Relaxed structures: C2H6Zn

In C2H6Zn, every Zn atom was replaced by Mg, Ca, Cu or Cd. Each began in the structure of C2H6Zn, and the atoms and the lattice relaxed within its symmetry.

C2H6Mg (P21/c), relaxed in r2SCAN+D3(BJ):
{"group": "P2_1/c", "cell": {"a": 6.763, "b": 7.451, "c": 6.524, "beta": 114.42}, "sites": [["C", "4e", 0.0336, 0.0404, 0.2732], ["C", "4e", 0.4536, 0.7092, 0.686], ["H", "4e", 0.0634, 0.1045, 0.1383], ["H", "4e", 0.0934, 0.1188, 0.4282], ["H", "4e", 0.1335, 0.007, 0.7788], ["H", "4e", 0.4342, 0.1768, 0.2736], ["H", "4e", 0.4801, 0.1263, 0.661], ["H", "4e", 0.4958, 0.6245, 0.5721], ["Mg", "4e", 0.2086, 0.7145, 0.8389]]}

C2H6Ca (P21/c), relaxed in r2SCAN+D3(BJ):
{"group": "P2_1/c", "cell": {"a": 6.752, "b": 7.657, "c": 6.681, "beta": 110.57}, "sites": [["C", "4e", 0.0005, 0.6131, 0.2542], ["C", "4e", 0.4697, 0.1358, 0.7755], ["Ca", "4e", 0.2288, 0.1243, 0.0144], ["H", "4e", 0.0126, 0.7493, 0.3107], ["H", "4e", 0.1027, 0.6028, 0.159], ["H", "4e", 0.1608, 0.0841, 0.3563], ["H", "4e", 0.4124, 0.6671, 0.5669], ["H", "4e", 0.4179, 0.5009, 0.2704], ["H", "4e", 0.4456, 0.6425, 0.8375]]}

C2H6Ca (P21/c), relaxed in rVV10:
{"group": "P2_1/c", "cell": {"a": 6.809, "b": 7.728, "c": 6.726, "beta": 110.46}, "sites": [["C", "4e", 0.0022, 0.6133, 0.2541], ["C", "4e", 0.4696, 0.1369, 0.775], ["Ca", "4e", 0.2278, 0.1238, 0.0149], ["H", "4e", 0.0145, 0.7493, 0.3101], ["H", "4e", 0.1063, 0.6014, 0.1612], ["H", "4e", 0.1581, 0.0843, 0.3573], ["H", "4e", 0.414, 0.6676, 0.5669], ["H", "4e", 0.4178, 0.0004, 0.7677], ["H", "4e", 0.4455, 0.646, 0.8377]]}

C2H6Cu (P21/c), unstable to distortion according to a learned potential, relaxed in r2SCAN+D3(BJ):
{"group": "P2_1/c", "cell": {"a": 6.216, "b": 6.208, "c": 8.297, "beta": 120.43}, "sites": [["C", "4e", 0.0039, 0.1606, 0.2187], ["C", "4e", 0.4532, 0.6947, 0.217], ["Cu", "4e", 0.2396, 0.572, 0.7345], ["H", "4e", 0.0313, 0.2043, 0.6485], ["H", "4e", 0.0736, 0.1861, 0.3677], ["H", "4e", 0.1807, 0.5898, 0.358], ["H", "4e", 0.327, 0.5626, 0.1439], ["H", "4e", 0.4131, 0.1641, 0.1352], ["H", "4e", 0.468, 0.2318, 0.8601]]}

C2H6Cu (P21/c), unstable to distortion according to a learned potential, relaxed in rVV10:
{"group": "P2_1/c", "cell": {"a": 6.41, "b": 6.358, "c": 8.638, "beta": 122.84}, "sites": [["C", "4e", 0.0144, 0.1729, 0.2242], ["C", "4e", 0.4436, 0.705, 0.2189], ["Cu", "4e", 0.2382, 0.5608, 0.7341], ["H", "4e", 0.0433, 0.1934, 0.6589], ["H", "4e", 0.0903, 0.1931, 0.372], ["H", "4e", 0.1723, 0.6072, 0.3555], ["H", "4e", 0.3157, 0.5745, 0.1484], ["H", "4e", 0.4158, 0.1767, 0.1345], ["H", "4e", 0.4848, 0.2258, 0.8589]]}

C2H6Cd (P21/c), relaxed in r2SCAN+D3(BJ):
{"group": "P2_1/c", "cell": {"a": 6.983, "b": 7.438, "c": 7.836, "beta": 117.73}, "sites": [["C", "4e", 0.0539, 0.6032, 0.3013], ["C", "4e", 0.4592, 0.1875, 0.6636], ["Cd", "4e", 0.2581, 0.104, 0.9832], ["H", "4e", 0.0664, 0.7253, 0.3831], ["H", "4e", 0.1006, 0.6357, 0.1898], ["H", "4e", 0.1136, 0.0564, 0.269], ["H", "4e", 0.358, 0.0736, 0.6579], ["H", "4e", 0.4254, 0.642, 0.8846], ["H", "4e", 0.4516, 0.7355, 0.6883]]}

C2H6Cd (P21/c), relaxed in rVV10:
{"group": "P2_1/c", "cell": {"a": 7.087, "b": 7.496, "c": 7.91, "beta": 117.32}, "sites": [["C", "4e", 0.0598, 0.6036, 0.3023], ["C", "4e", 0.4616, 0.1832, 0.6584], ["Cd", "4e", 0.2625, 0.1054, 0.9816], ["H", "4e", 0.0741, 0.7244, 0.386], ["H", "4e", 0.1053, 0.0561, 0.2649], ["H", "4e", 0.1056, 0.6361, 0.1907], ["H", "4e", 0.3605, 0.0701, 0.6532], ["H", "4e", 0.4261, 0.6388, 0.8927], ["H", "4e", 0.4495, 0.7314, 0.6947]]}

C2H6Cd (P21/c), held on the lattice of C2H6Zn, relaxed in r2SCAN+D3(BJ):
{"group": "P2_1/c", "cell": {"a": 6.905, "b": 7.058, "c": 7.866, "beta": 119.59}, "sites": [["C", "4e", 0.0532, 0.6297, 0.3054], ["C", "4e", 0.4548, 0.1807, 0.6675], ["Cd", "4e", 0.2582, 0.0926, 0.9882], ["H", "4e", 0.0713, 0.7402, 0.8865], ["H", "4e", 0.0995, 0.6588, 0.1938], ["H", "4e", 0.1203, 0.0836, 0.2677], ["H", "4e", 0.3449, 0.064, 0.6551], ["H", "4e", 0.4264, 0.6296, 0.8752], ["H", "4e", 0.4546, 0.7301, 0.6816]]}

C2H6Cd (P21/c), held on the lattice of C2H6Zn, relaxed in rVV10:
{"group": "P2_1/c", "cell": {"a": 7.005, "b": 7.151, "c": 7.929, "beta": 119.27}, "sites": [["C", "4e", 0.057, 0.6253, 0.3048], ["C", "4e", 0.4607, 0.1768, 0.6621], ["Cd", "4e", 0.2635, 0.0968, 0.9845], ["H", "4e", 0.0787, 0.7469, 0.8889], ["H", "4e", 0.0986, 0.655, 0.1907], ["H", "4e", 0.1138, 0.0779, 0.2622], ["H", "4e", 0.3518, 0.062, 0.6526], ["H", "4e", 0.4256, 0.6261, 0.8855], ["H", "4e", 0.4466, 0.7272, 0.6885]]}
